Tetragonal Rb2ZrClI5 from first principles

This crystal was modelled from Rb2ZrClBr5 (I4mm) by replacing Br by I.

HSE06: hybrid DFT (our DFT code), gave the structure
r2SCAN: meta-GGA DFT (our DFT code), relaxed for itself
r2SCAN+rVV10+SOC: meta-GGA DFT (our DFT code), relaxed for itself
PET-MAD-S 1.6: machine-learned potential, relaxed for itself

Computing times, on virtual CPUs of a shared AMD EPYC server
Method | k-points | One run
HSE06 (our DFT code) | 3×3×3 | 78 s on 2 CPUs
r2SCAN (our DFT code) | 5×5×5 | 1.8 min on 1 CPU
mBEEF (VASP) | 5×5×5 | not given
r2SCAN+rVV10+SOC (our DFT code) | 5×5×5 | 2 min on 2 CPUs
B3PW91 (VASP) | 2×2×2 | not given
PET-MAD-S 1.6 | n/a | under 1 s on 1 CPU
One run is the wall time to compute the 9-atom cell from scratch, at fixed geometry with those k-points, plus any analysis of its bands, orbitals and charges, which differs between methods. Semilocal runs correct the energies, forces and stresses of HSE06 (our DFT code) and B3PW91 (VASP) for a coarse k-mesh, and a single run's time leaves them out.

A machine-learned potential finds that this structure, once disturbed, distorts and gains at least 10 meV per atom. The formation energy's elemental references include the I2 molecule.

Tetragonal, I4mm (No. 107), with a = 8.359 Å, c = 11.260 Å
Cl 2a (0, 0, 0.9708)
I 2a (0, 0, 0.5023), 8c (0.257, 0.257, 0.2508)
Rb 4b (0, 1/2, 0.0007)
Zr 2a (0, 0, 0.7564)

Zr has 1 Cl at 2.41 and 5 I at 2.86 to 2.87 Å.

At 0 K, HSE06 finds a vibration that is very soft or unstable.

Property | Method and value
Band gap (eV) | HSE06 gives 2.64, r2SCAN gives 1.96, r2SCAN+rVV10+SOC gives 1.61
Formation energy (eV/atom) | HSE06 gives −1.559, r2SCAN gives −1.682, r2SCAN+rVV10+SOC gives −1.762, PET-MAD-S 1.6 gives −1.688
Volume per atom (Å³) | HSE06 gives 43.71, r2SCAN gives 42.53, r2SCAN+rVV10+SOC gives 40.31, PET-MAD-S 1.6 gives 41.92
Harmonic-mean hole mass (m_e) | r2SCAN+rVV10+SOC gives 0.61

In HSE06 the gap is nearly direct. LDA in the program VASP disagrees on the volume per atom, giving 37.09 Å³.